Crystal record: CsScMgF6 (P312)

CsScMgF6 was modelled from CsScHgF6 (P312) by replacing Hg by Mg.

r2SCAN: meta-GGA DFT (VASP), gave the structure
HSE06: hybrid DFT (VASP), at the r2SCAN geometry
PBEsol: plane-wave DFT (Quantum ESPRESSO), relaxed for itself
SevenNet-0: machine-learned potential, relaxed for itself

Computing times, on virtual CPUs of a shared Intel Xeon server
Method | k-points | One run
r2SCAN (VASP) | 7×7×6 | not given
PBEsol (Quantum ESPRESSO) | 7×7×6 | 2.6 min on 2 CPUs
HLE17 (VASP) | 7×7×6 | not given
HSE06 (VASP) | 6×6×6 | not given
HSE06+BSE (VASP) | 4×4×4 | not given
SevenNet-0 | n/a | under 1 s on 1 CPU
One run is the wall time to compute the 9-atom cell from scratch, at fixed geometry with those k-points, plus any analysis of its bands, orbitals and charges, which differs between methods. HSE06 (VASP) takes its exact exchange from every second k-point along each axis. The time of a method with +BSE in its name includes its semilocal bands and screening, but not the run whose gap it borrows.

The crystal is trigonal (P312). Its primitive cell in fractional coordinates:
a, b, c = 5.44, 5.44, 6.426 Å; α, β, γ = 90°, 90°, 120°
F 0.3889 0.9948 0.3275
F 0.0052 0.3941 0.3275
F 0.6059 0.6111 0.3275
F 0.0052 0.6111 0.6725
F 0.6059 0.9948 0.6725
F 0.3889 0.3941 0.6725
Sc 0.6667 0.3333 0.5
Cs 0 0 0
Mg 0.3333 0.6667 0.5

Cs has 6 F at 2.99 Å; Mg has 6 F at 1.99 Å; Sc has 6 F at 2.03 Å.

Property | Method and value
Band gap (eV) | r2SCAN gives 7.51, HSE06 gives 8.95, PBEsol gives 6.86
Formation energy (eV/atom) | r2SCAN gives −3.871, PBEsol gives −3.598, SevenNet-0 gives −3.555
Volume per atom (Å³) | r2SCAN gives 18.30, PBEsol gives 18.17, SevenNet-0 gives 19.12
Bulk modulus (GPa) | SevenNet-0 gives 28
Harmonic-mean electron mass (m_e) | r2SCAN gives 2.904
Harmonic-mean hole mass (m_e) | r2SCAN gives 2.01

In r2SCAN the gap is direct; the valence edge is mainly F p; the conduction edge is mainly Sc d. Excitons were added by the Bethe-Salpeter equation (HSE06+BSE, in VASP), on PBEsol bands moved rigidly to the gap of HSE06. In tests, such excitons' binding energies lay up to 35% above those of published calculations. The ions are held still. In a polar crystal their screening weakens the real binding, at times severalfold if it is well under 1 eV. The equation's k-mesh and limited bands can put its refractive index 5% off, or 10% near the absorption edge. HSE06's gap is often 1 to 3 eV too narrow in a wide-gap crystal, and about 1 eV in a thin film, which puts the excitons too low by as much, and an index up to 15% too high. In HSE06+BSE, the lowest direct exciton's binding energy is 3.44 eV, the lowest bright exciton's energy is 6.15 eV and the mean refractive index at 589 nm is 1.49. The binding energy counts from the smallest direct gap, and that exciton is dark or weak.

At 0 K, SevenNet-0 finds no imaginary vibration in a supercell of 72 atoms.